Computed properties of TiTaNbN3 (P3m1)

The starting structure is that of NbN (Fm-3m), with 1/3 of the Nb replaced by Ti and 1/3 of the Nb replaced by Ta in one ordered arrangement.

How was it computed?
Quantum ESPRESSO relaxed the cell in PBEsol, with GBRV 1.5 ultrasoft PBEsol pseudopotentials, cutoffs of 50 Ry for the orbitals and 400 Ry for the density, and Gaussian smearing of 0.1 eV. A copy was also relaxed with the machine-learned potential PET-OMAD-S.

Computing times, on virtual CPUs of a shared server
Method | k-points | One run
PBEsol (Quantum ESPRESSO) | 14×14×5 | 2.8 min on 2 CPUs
r2SCAN (VASP) | 14×14×5 | not given
PET-OMAD-S | n/a | under 1 s on 1 CPU
One run is the wall time to compute the 6-atom cell from scratch, at fixed geometry with those k-points, plus any analysis of its bands, orbitals and charges, which differs between methods.

A machine-learned potential finds that this structure, once disturbed, distorts and gains at least 26 meV per atom. The density of states is a broadened average over interpolated bands, and can be 20% or more from the value at the Fermi level itself.

What does the calculation predict?
Method | Formation energy (eV/atom) | Volume per atom (Å³) | Bulk modulus (GPa) | Density of states at E_F (states/eV per atom)
PBEsol | −1.435 | 10.10 | n/a | 0.42
PET-OMAD-S | −1.432 | 10.10 | 289 | n/a

It has no band gap in PBEsol, and the states at the Fermi level are mainly Nb d, Ti d and Ta d.

What has been measured?
A sample of this composition has been made, with a cell that fits Fm-3m (Zeng et al., 2025).

What is known of its stability?
At 0 K, PET-OMAD-S finds it unstable, with imaginary vibration in a supercell of 24 atoms (down to 216i cm⁻¹).

Where are the atoms?
The crystal is trigonal (P3m1). Its primitive cell in POSCAR format:
TiTaNbN3
1.0
3.0368 0 0
-1.5184 2.63 0
0 0 7.5852
N Ti Nb Ta
3 1 1 1
Direct
0 0 0.0084
0.6667 0.3333 0.6712
0.3333 0.6667 0.321
0.6667 0.3333 0.1671
0 0 0.4929
0.3333 0.6667 0.8394